Relaxed structures: La2ScAlO6

In La2ScAlO6, every Al atom was replaced by Ti, Ga or In. Each began in the structure of La2ScAlO6, and the atoms and the lattice relaxed within its symmetry.

La2ScAlO6 (P4/mmm), unstable to distortion according to a learned potential, relaxed in r2SCAN (VASP):
{"group": "P4/mmm", "cell": {"a": 5.508, "c": 3.965}, "sites": [["Al", "1d", 0.5, 0.5, 0.5], ["La", "2f", 0, 0.5, 0], ["O", "1a", 0, 0, 0], ["O", "1c", 0.5, 0.5, 0], ["O", "4k", 0.262, 0.262, 0.5], ["Sc", "1b", 0, 0, 0.5]]}

La2ScTiO6 (P4/mmm), spin-polarized, unstable to distortion according to a learned potential, relaxed in PBE (VASP):
{"group": "P4/mmm", "cell": {"a": 5.678, "c": 4.02}, "sites": [["La", "2f", 0, 0.5, 0], ["O", "1a", 0, 0, 0], ["O", "1c", 0.5, 0.5, 0], ["O", "4k", 0.256, 0.256, 0.5], ["Sc", "1b", 0, 0, 0.5], ["Ti", "1d", 0.5, 0.5, 0.5]]}

La2ScGaO6 (P4/mmm), unstable to distortion according to a learned potential, relaxed in PBE (VASP):
{"group": "P4/mmm", "cell": {"a": 5.625, "c": 4.03}, "sites": [["Ga", "1b", 0, 0, 0.5], ["La", "2f", 0, 0.5, 0], ["O", "1a", 0, 0, 0], ["O", "1c", 0.5, 0.5, 0], ["O", "4k", 0.2439, 0.2439, 0.5], ["Sc", "1d", 0.5, 0.5, 0.5]]}

La2ScInO6 (P4/mmm), unstable to distortion according to a learned potential, relaxed in PBE (VASP):
{"group": "P4/mmm", "cell": {"a": 5.829, "c": 4.132}, "sites": [["In", "1d", 0.5, 0.5, 0.5], ["La", "2f", 0, 0.5, 0], ["O", "1a", 0, 0, 0], ["O", "1c", 0.5, 0.5, 0], ["O", "4k", 0.246, 0.246, 0.5], ["Sc", "1b", 0, 0, 0.5]]}

La2ScInO6 (P4/mmm), unstable to distortion according to a learned potential, relaxed in r2SCAN (VASP):
{"group": "P4/mmm", "cell": {"a": 5.792, "c": 4.103}, "sites": [["In", "1b", 0, 0, 0.5], ["La", "2f", 0, 0.5, 0], ["O", "1a", 0, 0, 0], ["O", "1c", 0.5, 0.5, 0], ["O", "4k", 0.2535, 0.2535, 0.5], ["Sc", "1d", 0.5, 0.5, 0.5]]}

La2ScTiO6 (P4/mmm), held on the lattice of La2ScAlO6, relaxed in PBE (VASP):
{"group": "P4/mmm", "cell": {"a": 5.541, "c": 3.989}, "sites": [["La", "2f", 0, 0.5, 0], ["O", "1a", 0, 0, 0], ["O", "1c", 0.5, 0.5, 0], ["O", "4k", 0.2442, 0.2442, 0.5], ["Sc", "1d", 0.5, 0.5, 0.5], ["Ti", "1b", 0, 0, 0.5]]}
